Relaxed structures: HfRhNiZn

In HfRhNiZn, one Hf atom in 8 was replaced by Zr or Mo. All runs used one cell of 32 atoms, in which the atoms and the lattice relaxed.

HfRhNiZn (I-4m2), relaxed in r2SCAN+SOC:
{"group": "I-4m2", "cell": {"a": 4.059, "c": 6.988}, "sites": [["Hf", "2a", 0, 0, 0], ["Ni", "2c", 0, 0.5, 0.25], ["Rh", "2d", 0, 0.5, 0.75], ["Zn", "2b", 0, 0, 0.5]]}

HfRhNiZn (I-4m2), relaxed in HSE06:
{"group": "I-4m2", "cell": {"a": 4.084, "c": 6.964}, "sites": [["Hf", "2a", 0, 0, 0], ["Ni", "2c", 0, 0.5, 0.25], ["Rh", "2d", 0, 0.5, 0.75], ["Zn", "2b", 0, 0, 0.5]]}

HfRhNiZn (I-4m2), relaxed in HISS:
{"group": "I-4m2", "cell": {"a": 4.083, "c": 6.9}, "sites": [["Hf", "2a", 0, 0, 0], ["Ni", "2c", 0, 0.5, 0.25], ["Rh", "2d", 0, 0.5, 0.75], ["Zn", "2b", 0, 0, 0.5]]}

Zr substituting for Hf in HfRhNiZn (I-4m2), 1 in 8, relaxed in r2SCAN:
{"group": "I-4m2", "cell": {"a": 8.124, "c": 14.003}, "sites": [["Hf", "2b", 0, 0, 0.5], ["Hf", "4f", 0, 0.5, 0.0004], ["Hf", "8h", 0.2498, 0.2502, 0.75], ["Ni", "8i", 0, 0.25, 0.6249], ["Ni", "8i", 0, 0.2509, 0.1258], ["Rh", "8i", 0, 0.2497, 0.3748], ["Rh", "8i", 0, 0.2512, 0.8746], ["Zn", "2c", 0, 0.5, 0.25], ["Zn", "2d", 0, 0.5, 0.75], ["Zn", "4e", 0, 0, 0.2497], ["Zn", "8g", 0.2495, 0.2495, 0.5], ["Zr", "2a", 0, 0, 0]]}

Zr substituting for Hf in HfRhNiZn (I-4m2), 1 in 8, relaxed in PBEsol:
{"group": "I-4m2", "cell": {"a": 8.056, "c": 14.027}, "sites": [["Hf", "2b", 0, 0, 0.5], ["Hf", "4f", 0, 0.5, 0.0004], ["Hf", "8h", 0.2499, 0.2501, 0.75], ["Ni", "8i", 0, 0.25, 0.6249], ["Ni", "8i", 0, 0.2507, 0.1256], ["Rh", "8i", 0, 0.2497, 0.3749], ["Rh", "8i", 0, 0.251, 0.8747], ["Zn", "2c", 0, 0.5, 0.25], ["Zn", "2d", 0, 0.5, 0.75], ["Zn", "4e", 0, 0, 0.2497], ["Zn", "8g", 0.2496, 0.2496, 0.5], ["Zr", "2a", 0, 0, 0]]}

Zr substituting for Hf in HfRhNiZn (I-4m2), 1 in 8, relaxed in r2SCAN+SOC:
{"group": "I-4m2", "cell": {"a": 8.124, "c": 13.99}, "sites": [["Hf", "2b", 0, 0, 0.5], ["Hf", "4f", 0, 0.5, 0.0004], ["Hf", "8h", 0.2498, 0.2502, 0.75], ["Ni", "8i", 0, 0.25, 0.6249], ["Ni", "8i", 0, 0.251, 0.1258], ["Rh", "8i", 0, 0.2497, 0.3748], ["Rh", "8i", 0, 0.2513, 0.8746], ["Zn", "2c", 0, 0.5, 0.25], ["Zn", "2d", 0, 0.5, 0.75], ["Zn", "4e", 0, 0, 0.2496], ["Zn", "8g", 0.2495, 0.2495, 0.5], ["Zr", "2a", 0, 0, 0]]}

Zr substituting for Hf in HfRhNiZn (I-4m2), 1 in 8, relaxed in HSE06:
{"group": "I-4m2", "cell": {"a": 8.17, "c": 13.937}, "sites": [["Hf", "2b", 0, 0, 0.5], ["Hf", "4f", 0, 0.5, 0.0003], ["Hf", "8h", 0.2498, 0.2502, 0.75], ["Ni", "8i", 0, 0.25, 0.6249], ["Ni", "8i", 0, 0.2506, 0.1255], ["Rh", "8i", 0, 0.2498, 0.3749], ["Rh", "8i", 0, 0.2509, 0.8747], ["Zn", "2c", 0, 0.5, 0.25], ["Zn", "2d", 0, 0.5, 0.75], ["Zn", "4e", 0, 0, 0.2498], ["Zn", "8g", 0.2499, 0.2499, 0.5], ["Zr", "2a", 0, 0, 0]]}

Zr substituting for Hf in HfRhNiZn (I-4m2), 1 in 8, relaxed in HISS:
{"group": "I-4m2", "cell": {"a": 8.166, "c": 13.815}, "sites": [["Hf", "2b", 0, 0, 0.5], ["Hf", "4f", 0, 0.5, 0.0003], ["Hf", "8h", 0.2498, 0.2502, 0.75], ["Ni", "8i", 0, 0.25, 0.6249], ["Ni", "8i", 0, 0.2506, 0.1256], ["Rh", "8i", 0, 0.2498, 0.3749], ["Rh", "8i", 0, 0.2509, 0.8747], ["Zn", "2c", 0, 0.5, 0.25], ["Zn", "2d", 0, 0.5, 0.75], ["Zn", "4e", 0, 0, 0.2498], ["Zn", "8g", 0.2498, 0.2498, 0.5], ["Zr", "2a", 0, 0, 0]]}

Mo substituting for Hf in HfRhNiZn (I-4m2), 1 in 8, relaxed in r2SCAN:
{"group": "I-4m2", "cell": {"a": 8.022, "c": 14.173}, "sites": [["Hf", "2b", 0, 0, 0.5], ["Hf", "4f", 0, 0.5, 0.5018], ["Hf", "8h", 0.2496, 0.2504, 0.75], ["Mo", "2a", 0, 0, 0], ["Ni", "8i", 0, 0.2435, 0.1222], ["Ni", "8i", 0, 0.2515, 0.6246], ["Rh", "8i", 0, 0.2419, 0.8765], ["Rh", "8i", 0, 0.2518, 0.3761], ["Zn", "2c", 0, 0.5, 0.25], ["Zn", "2d", 0, 0.5, 0.75], ["Zn", "4e", 0, 0, 0.2539], ["Zn", "8g", 0.2464, 0.2464, 0]]}

Mo substituting for Hf in HfRhNiZn (I-4m2), 1 in 8, relaxed in PBEsol:
{"group": "I-4m2", "cell": {"a": 7.955, "c": 14.205}, "sites": [["Hf", "2b", 0, 0, 0.5], ["Hf", "4f", 0, 0.5, 0.5019], ["Hf", "8h", 0.2497, 0.2503, 0.75], ["Mo", "2a", 0, 0, 0], ["Ni", "8i", 0, 0.244, 0.1224], ["Ni", "8i", 0, 0.2516, 0.6247], ["Rh", "8i", 0, 0.2418, 0.8763], ["Rh", "8i", 0, 0.2521, 0.3761], ["Zn", "2c", 0, 0.5, 0.25], ["Zn", "2d", 0, 0.5, 0.75], ["Zn", "4e", 0, 0, 0.254], ["Zn", "8g", 0.246, 0.246, 0]]}

Mo substituting for Hf in HfRhNiZn (I-4m2), 1 in 8, relaxed in r2SCAN+SOC:
{"group": "I-4m2", "cell": {"a": 8.023, "c": 14.16}, "sites": [["Hf", "2b", 0, 0, 0.5], ["Hf", "4f", 0, 0.5, 0.5017], ["Hf", "8h", 0.2496, 0.2504, 0.75], ["Mo", "2a", 0, 0, 0], ["Ni", "8i", 0, 0.2437, 0.1223], ["Ni", "8i", 0, 0.2515, 0.6246], ["Rh", "8i", 0, 0.242, 0.8765], ["Rh", "8i", 0, 0.2518, 0.376], ["Zn", "2c", 0, 0.5, 0.25], ["Zn", "2d", 0, 0.5, 0.75], ["Zn", "4e", 0, 0, 0.2539], ["Zn", "8g", 0.2464, 0.2464, 0]]}

Mo substituting for Hf in HfRhNiZn (I-4m2), 1 in 8, relaxed in HSE06:
{"group": "I-4m2", "cell": {"a": 8.068, "c": 14.096}, "sites": [["Hf", "2b", 0, 0, 0.5], ["Hf", "4f", 0, 0.5, 0.5017], ["Hf", "8h", 0.2491, 0.2509, 0.75], ["Mo", "2a", 0, 0, 0], ["Ni", "8i", 0, 0.2437, 0.1224], ["Ni", "8i", 0, 0.2513, 0.6243], ["Rh", "8i", 0, 0.241, 0.8771], ["Rh", "8i", 0, 0.2512, 0.3759], ["Zn", "2c", 0, 0.5, 0.25], ["Zn", "2d", 0, 0.5, 0.75], ["Zn", "4e", 0, 0, 0.2534], ["Zn", "8g", 0.246, 0.246, 0]]}

Mo substituting for Hf in HfRhNiZn (I-4m2), 1 in 8, relaxed in HISS:
{"group": "I-4m2", "cell": {"a": 8.072, "c": 13.945}, "sites": [["Hf", "2b", 0, 0, 0.5], ["Hf", "4f", 0, 0.5, 0.5014], ["Hf", "8h", 0.2488, 0.2512, 0.75], ["Mo", "2a", 0, 0, 0], ["Ni", "8i", 0, 0.2439, 0.1226], ["Ni", "8i", 0, 0.2511, 0.6242], ["Rh", "8i", 0, 0.2413, 0.8773], ["Rh", "8i", 0, 0.2507, 0.3757], ["Zn", "2c", 0, 0.5, 0.25], ["Zn", "2d", 0, 0.5, 0.75], ["Zn", "4e", 0, 0, 0.2528], ["Zn", "8g", 0.2462, 0.2462, 0]]}
